Relaxed structures: Sb2Se2Te

The amount of Mg in Sb2Se2Te was varied, by putting it in place of one Sb atom in cells of 35, 20 and 10 atoms. In each cell the atoms and the lattice relaxed.

Mg substituting for Sb in Sb2Se2Te (R-3m), 7.14% Mg, relaxed in PBE+D3(BJ) (VASP):
{"group": "R3", "cell": {"a": 10.8, "c": 28.641}, "sites": [["Mg", "3a", 0, 0, 0.0228], ["Sb", "3a", 0, 0, 0.8338], ["Sb", "9b", 0.0441, 0.2374, 0.4985], ["Sb", "9b", 0.0504, 0.2407, 0.6898], ["Sb", "9b", 0.141, 0.7163, 0.0236], ["Sb", "9b", 0.1415, 0.714, 0.8339], ["Se", "3a", 0, 0, 0.2208], ["Se", "3a", 0, 0, 0.6367], ["Se", "9b", 0.0473, 0.2386, 0.3035], ["Se", "9b", 0.0487, 0.2382, 0.887], ["Se", "9b", 0.1436, 0.7138, 0.2191], ["Se", "9b", 0.1475, 0.7124, 0.6407], ["Te", "3a", 0, 0, 0.4294], ["Te", "9b", 0.046, 0.2316, 0.094], ["Te", "9b", 0.1426, 0.7135, 0.4288]]}

Mg substituting for Sb in Sb2Se2Te (R-3m), 12.5% Mg, relaxed in PBE+D3(BJ) (VASP):
{"group": "R3m", "cell": {"a": 8.121, "c": 28.525}, "sites": [["Mg", "3a", 0, 0, 0.5939], ["Sb", "3a", 0, 0, 0.4018], ["Sb", "9b", 0.002, 0.501, 0.5944], ["Sb", "9b", 0.0034, 0.5017, 0.4049], ["Se", "3a", 0, 0, 0.2058], ["Se", "3a", 0, 0, 0.7925], ["Se", "9b", 0.007, 0.5035, 0.2117], ["Se", "9b", 0.1698, 0.3396, 0.1251], ["Te", "3a", 0, 0, 0.9999], ["Te", "9b", 0.1721, 0.3441, 0.3326]]}

Mg substituting for Sb in Sb2Se2Te (R-3m), 25% Mg, relaxed in PBE+D3(BJ) (VASP):
10
Lattice="-4.0668 0 0 2.0334 -3.522 0 0 2.348 18.566" pbc="T T T"
Te 0 0 0.047
Sb -2.033 -1.174 2.156
Se 0 -2.348 3.684
Se 0 0 6.058
Mg -2.033 -1.174 7.04
Te 0 -2.348 9.179
Sb 0 0 11.112
Se -2.033 -1.174 12.687
Se -2.033 1.174 15.01
Sb 0 0 16.574
